Relaxed structures: ZrMoCN

One point defect at a time was put into ZrMoCN: Mo-on-Zr antisite (3-fold site); Mo vacancy (6-fold site). The perfect cell has 36 atoms. Its lattice was held, and the atoms relaxed.

A neutral Mo-on-Zr antisite (3-fold site) in ZrMoCN (P3), 36-atom cell, relaxed in r2SCAN (VASP):
{"group": "R3", "cell": {"a": 9.267, "c": 17.713}, "sites": [["C", "9b", 0.1841, 0.7932, 0.3331], ["C", "9b", 0.1886, 0.7942, 0.0003], ["C", "9b", 0.1979, 0.7865, 0.6667], ["Mo", "3a", 0, 0, 0.0007], ["Mo", "3a", 0, 0, 0.1618], ["Mo", "3a", 0, 0, 0.5014], ["Mo", "3a", 0, 0, 0.8357], ["Mo", "9b", 0.0011, 0.6689, 0.0803], ["Mo", "9b", 0.0013, 0.6653, 0.5864], ["N", "9b", 0.2002, 0.7817, 0.1669], ["N", "9b", 0.2006, 0.7814, 0.4997], ["N", "9b", 0.2006, 0.7812, 0.8333], ["Zr", "3a", 0, 0, 0.3341], ["Zr", "3a", 0, 0, 0.6659], ["Zr", "9b", 0.0017, 0.3343, 0.7506], ["Zr", "9b", 0.0021, 0.335, 0.5828]]}

A neutral Mo-on-Zr antisite (3-fold site) in ZrMoCN (P3), 36-atom cell, relaxed in PBEsol (VASP):
{"group": "R3", "cell": {"a": 9.183, "c": 17.609}, "sites": [["C", "9b", 0.1836, 0.7943, 0.3331], ["C", "9b", 0.1876, 0.795, 0.0002], ["C", "9b", 0.197, 0.7871, 0.6667], ["Mo", "3a", 0, 0, 0.0006], ["Mo", "3a", 0, 0, 0.1621], ["Mo", "3a", 0, 0, 0.5013], ["Mo", "3a", 0, 0, 0.8356], ["Mo", "9b", 0.0011, 0.6689, 0.0812], ["Mo", "9b", 0.0012, 0.6653, 0.5855], ["N", "9b", 0.1989, 0.7816, 0.167], ["N", "9b", 0.1994, 0.7813, 0.4997], ["N", "9b", 0.1995, 0.7813, 0.8333], ["Zr", "3a", 0, 0, 0.3341], ["Zr", "3a", 0, 0, 0.6659], ["Zr", "9b", 0.0014, 0.334, 0.7508], ["Zr", "9b", 0.0017, 0.3347, 0.5826]]}

A neutral Mo vacancy (6-fold site) in ZrMoCN (P3), 36-atom cell, relaxed in r2SCAN (VASP):
{"group": "R3", "cell": {"a": 9.267, "c": 17.713}, "sites": [["C", "9b", 0.1079, 0.0785, 0.6733], ["C", "9b", 0.1805, 0.6958, 0.999], ["C", "9b", 0.1981, 0.1221, 0.0012], ["Mo", "3a", 0, 0, 0.0792], ["Mo", "3a", 0, 0, 0.2495], ["Mo", "3a", 0, 0, 0.4088], ["Mo", "3a", 0, 0, 0.5627], ["Mo", "3a", 0, 0, 0.9225], ["Mo", "9b", 0.0034, 0.3404, 0.838], ["N", "9b", 0.2039, 0.1258, 0.4917], ["N", "9b", 0.2044, 0.1234, 0.1661], ["N", "9b", 0.2147, 0.1102, 0.8423], ["Zr", "9b", 0.0017, 0.6813, 0.5816], ["Zr", "9b", 0.0186, 0.3512, 0.9987], ["Zr", "9b", 0.0198, 0.6672, 0.418]]}

A neutral Mo vacancy (6-fold site) in ZrMoCN (P3), 36-atom cell, relaxed in PBEsol (VASP) (doubtful: a reported test of magnetic order or of stability may not show what is said of it):
{"group": "R3", "cell": {"a": 9.183, "c": 17.609}, "sites": [["C", "9b", 0.1086, 0.0799, 0.6736], ["C", "9b", 0.1809, 0.6956, 0.9989], ["C", "9b", 0.1972, 0.1228, 0.0012], ["Mo", "3a", 0, 0, 0.0804], ["Mo", "3a", 0, 0, 0.249], ["Mo", "3a", 0, 0, 0.4095], ["Mo", "3a", 0, 0, 0.5627], ["Mo", "3a", 0, 0, 0.9216], ["Mo", "9b", 0.0032, 0.3402, 0.8371], ["N", "9b", 0.203, 0.1229, 0.1662], ["N", "9b", 0.2033, 0.1255, 0.4915], ["N", "9b", 0.2121, 0.1099, 0.8423], ["Zr", "9b", 0.0011, 0.3163, 0.3325], ["Zr", "9b", 0.0016, 0.6812, 0.5817], ["Zr", "9b", 0.0195, 0.6668, 0.4181]]}
